Relaxed structures: Ba2Pd3AuSn4

One point defect at a time was put into Ba2Pd3AuSn4: Au-on-Pd antisite (4-fold site); Sn vacancy (site 1 of 3). The perfect cell has 30 atoms. Its lattice was held, and the atoms relaxed.

Ba2Pd3AuSn4 (P-4m2), relaxed in r2SCAN+D3(BJ):
{"group": "P-4m2", "cell": {"a": 4.75, "c": 10.825}, "sites": [["Au", "1b", 0.5, 0.5, 0], ["Ba", "2g", 0, 0.5, 0.752], ["Pd", "1a", 0, 0, 0], ["Pd", "2g", 0, 0.5, 0.3752], ["Sn", "1c", 0.5, 0.5, 0.5], ["Sn", "1d", 0, 0, 0.5], ["Sn", "2g", 0, 0.5, 0.1253]]}

A neutral Au-on-Pd antisite (4-fold site) in Ba2Pd3AuSn4 (P-4m2), 30-atom cell, relaxed in r2SCAN:
{"group": "C222", "cell": {"a": 6.761, "b": 20.284, "c": 10.887}, "sites": [["Au", "2a", 0, 0, 0], ["Au", "2b", 0, 0.5, 0], ["Au", "4g", 0, 0.1697, 0], ["Ba", "4k", 0.25, 0.25, 0.7506], ["Ba", "8l", 0.2474, 0.0827, 0.2465], ["Pd", "4g", 0, 0.3316, 0], ["Pd", "4k", 0.25, 0.25, 0.3784], ["Pd", "8l", 0.2495, 0.4168, 0.6237], ["Sn", "2c", 0, 0.5, 0.5], ["Sn", "2d", 0, 0, 0.5], ["Sn", "4h", 0, 0.1661, 0.5], ["Sn", "4h", 0, 0.334, 0.5], ["Sn", "4k", 0.25, 0.25, 0.1288], ["Sn", "8l", 0.2449, 0.414, 0.8732]]}

A neutral Au-on-Pd antisite (4-fold site) in Ba2Pd3AuSn4 (P-4m2), 30-atom cell, relaxed in PBEsol:
{"group": "C222", "cell": {"a": 6.687, "b": 20.061, "c": 10.78}, "sites": [["Au", "2a", 0, 0, 0], ["Au", "2b", 0, 0.5, 0], ["Au", "4g", 0, 0.1698, 0], ["Ba", "4k", 0.25, 0.25, 0.7501], ["Ba", "8l", 0.2474, 0.0826, 0.2467], ["Pd", "4g", 0, 0.3309, 0], ["Pd", "4k", 0.25, 0.25, 0.3782], ["Pd", "8l", 0.2496, 0.4169, 0.6245], ["Sn", "2c", 0, 0.5, 0.5], ["Sn", "2d", 0, 0, 0.5], ["Sn", "4h", 0, 0.166, 0.5], ["Sn", "4h", 0, 0.3341, 0.5], ["Sn", "4k", 0.25, 0.25, 0.1307], ["Sn", "8l", 0.2444, 0.4137, 0.8723]]}

A neutral Au-on-Pd antisite (4-fold site) in Ba2Pd3AuSn4 (P-4m2), 30-atom cell, relaxed in r2SCAN+D3(BJ):
{"group": "C222", "cell": {"a": 6.718, "b": 20.153, "c": 10.825}, "sites": [["Au", "2a", 0, 0, 0], ["Au", "2b", 0, 0.5, 0], ["Au", "4g", 0, 0.1695, 0], ["Ba", "4k", 0.25, 0.25, 0.7506], ["Ba", "8l", 0.2475, 0.0828, 0.2469], ["Pd", "4g", 0, 0.3318, 0], ["Pd", "4k", 0.25, 0.25, 0.3777], ["Pd", "8l", 0.2495, 0.4168, 0.624], ["Sn", "2c", 0, 0.5, 0.5], ["Sn", "2d", 0, 0, 0.5], ["Sn", "4h", 0, 0.1662, 0.5], ["Sn", "4h", 0, 0.3339, 0.5], ["Sn", "4k", 0.25, 0.25, 0.1291], ["Sn", "8l", 0.245, 0.4141, 0.8725]]}

A neutral Sn vacancy (site 1 of 3) in Ba2Pd3AuSn4 (P-4m2), 30-atom cell, relaxed in r2SCAN:
{"group": "C222", "cell": {"a": 6.761, "b": 20.284, "c": 10.887}, "sites": [["Au", "2a", 0, 0, 0], ["Au", "4g", 0, 0.3428, 0], ["Ba", "4k", 0.25, 0.25, 0.2376], ["Ba", "8l", 0.2436, 0.0831, 0.7416], ["Pd", "2b", 0, 0.5, 0], ["Pd", "4g", 0, 0.1589, 0], ["Pd", "4k", 0.25, 0.25, 0.6387], ["Pd", "8l", 0.2358, 0.4102, 0.3806], ["Sn", "2c", 0, 0.5, 0.5], ["Sn", "4h", 0, 0.1688, 0.5], ["Sn", "4h", 0, 0.3245, 0.5], ["Sn", "4k", 0.25, 0.25, 0.8897], ["Sn", "8l", 0.2479, 0.4216, 0.1328]]}

A neutral Sn vacancy (site 1 of 3) in Ba2Pd3AuSn4 (P-4m2), 30-atom cell, relaxed in PBEsol:
{"group": "C222", "cell": {"a": 6.687, "b": 20.061, "c": 10.78}, "sites": [["Au", "2a", 0, 0, 0], ["Au", "4g", 0, 0.3433, 0], ["Ba", "4k", 0.25, 0.25, 0.2381], ["Ba", "8l", 0.2439, 0.0834, 0.7418], ["Pd", "2b", 0, 0.5, 0], ["Pd", "4g", 0, 0.1578, 0], ["Pd", "4k", 0.25, 0.25, 0.6391], ["Pd", "8l", 0.2391, 0.4113, 0.3814], ["Sn", "2c", 0, 0.5, 0.5], ["Sn", "4h", 0, 0.1687, 0.5], ["Sn", "4h", 0, 0.3254, 0.5], ["Sn", "4k", 0.25, 0.25, 0.8897], ["Sn", "8l", 0.2479, 0.4219, 0.1349]]}

A neutral Sn vacancy (site 1 of 3) in Ba2Pd3AuSn4 (P-4m2), 30-atom cell, relaxed in r2SCAN+D3(BJ):
{"group": "C222", "cell": {"a": 6.718, "b": 20.153, "c": 10.825}, "sites": [["Au", "2a", 0, 0, 0], ["Au", "4g", 0, 0.3434, 0], ["Ba", "4k", 0.25, 0.25, 0.2376], ["Ba", "8l", 0.2433, 0.0832, 0.7411], ["Pd", "2b", 0, 0.5, 0], ["Pd", "4g", 0, 0.1582, 0], ["Pd", "4k", 0.25, 0.25, 0.64], ["Pd", "8l", 0.2384, 0.4108, 0.3815], ["Sn", "2c", 0, 0.5, 0.5], ["Sn", "4h", 0, 0.1693, 0.5], ["Sn", "4h", 0, 0.3247, 0.5], ["Sn", "4k", 0.25, 0.25, 0.8904], ["Sn", "8l", 0.2477, 0.4219, 0.1343]]}
